Relaxed structures: Ta5W4Mo

In Ta5W4Mo, every W atom was replaced by Cr or Co. Each began in the structure of Ta5W4Mo, and the atoms and the lattice relaxed within its symmetry.

Ta5W4Mo (P4/mmm), relaxed in rev-vdW-DF2 (VASP):
{"group": "P4/mmm", "cell": {"a": 3.221, "c": 16.101}, "sites": [["Mo", "1d", 0.5, 0.5, 0.5], ["Ta", "1a", 0, 0, 0], ["Ta", "2g", 0, 0, 0.2003], ["Ta", "2g", 0, 0, 0.4007], ["W", "2h", 0.5, 0.5, 0.1001], ["W", "2h", 0.5, 0.5, 0.3002]]}

Ta5W4Mo (P4/mmm), relaxed in r2SCAN-L (VASP):
{"group": "P4/mmm", "cell": {"a": 3.236, "c": 16.185}, "sites": [["Mo", "1d", 0.5, 0.5, 0.5], ["Ta", "1a", 0, 0, 0], ["Ta", "2g", 0, 0, 0.2003], ["Ta", "2g", 0, 0, 0.4007], ["W", "2h", 0.5, 0.5, 0.1001], ["W", "2h", 0.5, 0.5, 0.3002]]}

Ta5W4Mo (P4/mmm), relaxed in r2SCAN+rVV10 (our DFT code):
{"group": "P4/mmm", "cell": {"a": 3.214, "c": 16.076}, "sites": [["Mo", "1d", 0.5, 0.5, 0.5], ["Ta", "1a", 0, 0, 0], ["Ta", "2g", 0, 0, 0.2002], ["Ta", "2g", 0, 0, 0.4007], ["W", "2h", 0.5, 0.5, 0.1], ["W", "2h", 0.5, 0.5, 0.3001]]}

Ta5W4Mo (P4/mmm), relaxed in HISS (our DFT code):
{"group": "P4/mmm", "cell": {"a": 3.215, "c": 16.093}, "sites": [["Mo", "1d", 0.5, 0.5, 0.5], ["Ta", "1a", 0, 0, 0], ["Ta", "2g", 0, 0, 0.2004], ["Ta", "2g", 0, 0, 0.4012], ["W", "2h", 0.5, 0.5, 0.1001], ["W", "2h", 0.5, 0.5, 0.3002]]}

Ta5Cr4Mo (P4/mmm), relaxed in PBEsol (our DFT code):
{"group": "P4/mmm", "cell": {"a": 3.093, "c": 15.443}, "sites": [["Cr", "2h", 0.5, 0.5, 0.0984], ["Cr", "2h", 0.5, 0.5, 0.2958], ["Mo", "1d", 0.5, 0.5, 0.5], ["Ta", "1a", 0, 0, 0], ["Ta", "2g", 0, 0, 0.1968], ["Ta", "2g", 0, 0, 0.3939]]}

Ta5Cr4Mo (P4/mmm), relaxed in r2SCAN+rVV10 (our DFT code):
{"group": "P4/mmm", "cell": {"a": 3.103, "c": 15.511}, "sites": [["Cr", "2h", 0.5, 0.5, 0.0984], ["Cr", "2h", 0.5, 0.5, 0.2959], ["Mo", "1d", 0.5, 0.5, 0.5], ["Ta", "1a", 0, 0, 0], ["Ta", "2g", 0, 0, 0.1968], ["Ta", "2g", 0, 0, 0.3937]]}

Ta5Cr4Mo (P4/mmm), relaxed in HSE06 (our DFT code):
{"group": "P4/mmm", "cell": {"a": 3.102, "c": 15.538}, "sites": [["Cr", "2h", 0.5, 0.5, 0.0985], ["Cr", "2h", 0.5, 0.5, 0.2963], ["Mo", "1d", 0.5, 0.5, 0.5], ["Ta", "1a", 0, 0, 0], ["Ta", "2g", 0, 0, 0.1965], ["Ta", "2g", 0, 0, 0.3927]]}

Ta5Co4Mo (P4/mmm), relaxed in rev-vdW-DF2 (VASP):
{"group": "P4/mmm", "cell": {"a": 3.177, "c": 14.405}, "sites": [["Co", "2h", 0.5, 0.5, 0.0959], ["Co", "2h", 0.5, 0.5, 0.2873], ["Mo", "1d", 0.5, 0.5, 0.5], ["Ta", "1a", 0, 0, 0], ["Ta", "2g", 0, 0, 0.1921], ["Ta", "2g", 0, 0, 0.3918]]}

Ta5Co4Mo (P4/mmm), relaxed in r2SCAN-L (VASP):
{"group": "P4/mmm", "cell": {"a": 3.182, "c": 14.5}, "sites": [["Co", "2h", 0.5, 0.5, 0.0962], ["Co", "2h", 0.5, 0.5, 0.2874], ["Mo", "1d", 0.5, 0.5, 0.5], ["Ta", "1a", 0, 0, 0], ["Ta", "2g", 0, 0, 0.1922], ["Ta", "2g", 0, 0, 0.3919]]}

Ta5Co4Mo (P4/mmm), relaxed in r2SCAN+rVV10 (our DFT code):
{"group": "P4/mmm", "cell": {"a": 3.167, "c": 14.35}, "sites": [["Co", "2h", 0.5, 0.5, 0.0958], ["Co", "2h", 0.5, 0.5, 0.2868], ["Mo", "1d", 0.5, 0.5, 0.5], ["Ta", "1a", 0, 0, 0], ["Ta", "2g", 0, 0, 0.1918], ["Ta", "2g", 0, 0, 0.3917]]}

Ta5Co4Mo (P4/mmm), relaxed in HISS (our DFT code):
{"group": "P4/mmm", "cell": {"a": 3.159, "c": 14.414}, "sites": [["Co", "2h", 0.5, 0.5, 0.0961], ["Co", "2h", 0.5, 0.5, 0.2864], ["Mo", "1d", 0.5, 0.5, 0.5], ["Ta", "1a", 0, 0, 0], ["Ta", "2g", 0, 0, 0.1903], ["Ta", "2g", 0, 0, 0.3922]]}

Ta5Co4Mo (P4/mmm), relaxed in HSE06 (our DFT code):
{"group": "P4/mmm", "cell": {"a": 3.175, "c": 14.315}, "sites": [["Co", "2h", 0.5, 0.5, 0.0954], ["Co", "2h", 0.5, 0.5, 0.2852], ["Mo", "1d", 0.5, 0.5, 0.5], ["Ta", "1a", 0, 0, 0], ["Ta", "2g", 0, 0, 0.1908], ["Ta", "2g", 0, 0, 0.3921]]}

Ta5Cr4Mo (P4/mmm), held on the lattice of Ta5W4Mo, relaxed in r2SCAN (our DFT code):
{"group": "P4/mmm", "cell": {"a": 3.223, "c": 16.12}, "sites": [["Cr", "2h", 0.5, 0.5, 0.0985], ["Cr", "2h", 0.5, 0.5, 0.296], ["Mo", "1d", 0.5, 0.5, 0.5], ["Ta", "1a", 0, 0, 0], ["Ta", "2g", 0, 0, 0.197], ["Ta", "2g", 0, 0, 0.3944]]}

Ta5Cr4Mo (P4/mmm), held on the lattice of Ta5W4Mo, relaxed in PBEsol (our DFT code):
{"group": "P4/mmm", "cell": {"a": 3.205, "c": 16.023}, "sites": [["Cr", "2h", 0.5, 0.5, 0.0985], ["Cr", "2h", 0.5, 0.5, 0.296], ["Mo", "1d", 0.5, 0.5, 0.5], ["Ta", "1a", 0, 0, 0], ["Ta", "2g", 0, 0, 0.1971], ["Ta", "2g", 0, 0, 0.3948]]}

Ta5Cr4Mo (P4/mmm), held on the lattice of Ta5W4Mo, relaxed in r2SCAN+rVV10 (our DFT code):
{"group": "P4/mmm", "cell": {"a": 3.214, "c": 16.076}, "sites": [["Cr", "2h", 0.5, 0.5, 0.0985], ["Cr", "2h", 0.5, 0.5, 0.296], ["Mo", "1d", 0.5, 0.5, 0.5], ["Ta", "1a", 0, 0, 0], ["Ta", "2g", 0, 0, 0.197], ["Ta", "2g", 0, 0, 0.3943]]}

Ta5Cr4Mo (P4/mmm), held on the lattice of Ta5W4Mo, relaxed in HSE06 (our DFT code):
{"group": "P4/mmm", "cell": {"a": 3.219, "c": 16.11}, "sites": [["Cr", "2h", 0.5, 0.5, 0.0985], ["Cr", "2h", 0.5, 0.5, 0.2965], ["Mo", "1d", 0.5, 0.5, 0.5], ["Ta", "1a", 0, 0, 0], ["Ta", "2g", 0, 0, 0.1964], ["Ta", "2g", 0, 0, 0.3928]]}
